Hg4CdSe2Te3 (Imm2)

Hg4CdSe2Te3 was modelled from Hg4ZnSe2Te3 (Imm2; itself made from HgTe by substitution) by replacing Zn by Cd.

How was it computed?
We optimised the atoms and lattice with plane-wave r2SCAN in our DFT code, keeping the symmetry. For comparison we relaxed it with PBEsol (our DFT code) and the machine-learned potential PET-OMat-S.

Computing times, on virtual CPUs of a shared Intel Xeon server
Method | k-points | One run
r2SCAN (our DFT code) | 6×6×6 | 3.7 min on 2 CPUs
PBEsol (our DFT code) | 6×6×6 | 2.8 min on 2 CPUs
r2SCAN+SOC (our DFT code) | 6×6×6 | 6.1 min on 4 CPUs
N12-SX (VASP) | 3×3×3 | not given
PET-OMat-S | n/a | under 1 s on 1 CPU
One run is the wall time to compute the 10-atom cell from scratch, at fixed geometry with those k-points, plus any analysis of its bands, orbitals and charges, which differs between methods.

Where are the atoms?
{"space_group": "Imm2 (No. 44)", "abc_angstrom": [4.554, 4.556, 31.748], "angles": [90, 90, 90], "sites": [["Cd", "2a", 0, 0, 0.209], ["Se", "2b", 0, 0.5, 0.3452], ["Se", "2b", 0.5, 0, 0.2537], ["Te", "2b", 0, 0.5, 0.1563], ["Te", "2b", 0.5, 0, 0.0502], ["Te", "2b", 0.5, 0, 0.4441], ["Hg", "2a", 0, 0, 0.9971], ["Hg", "2a", 0, 0, 0.3915], ["Hg", "2a", 0, 0, 0.7997], ["Hg", "2a", 0, 0, 0.6033]]}

What is known of its stability?
At 0 K, r2SCAN finds no imaginary vibration at the zone centre.

What does the calculation predict?
Property | Method and value
Formation energy (eV/atom) | r2SCAN gives −0.298, PBEsol gives −0.221, PET-OMat-S gives −0.237
Volume per atom (Å³) | r2SCAN gives 32.93, PBEsol gives 32.04, PET-OMat-S gives 34.26
Bulk modulus (GPa) | PET-OMat-S gives 36
Shear modulus (GPa) | PET-OMat-S gives 14
Debye temperature from elasticity (K) | PET-OMat-S gives 144

It has no band gap in r2SCAN.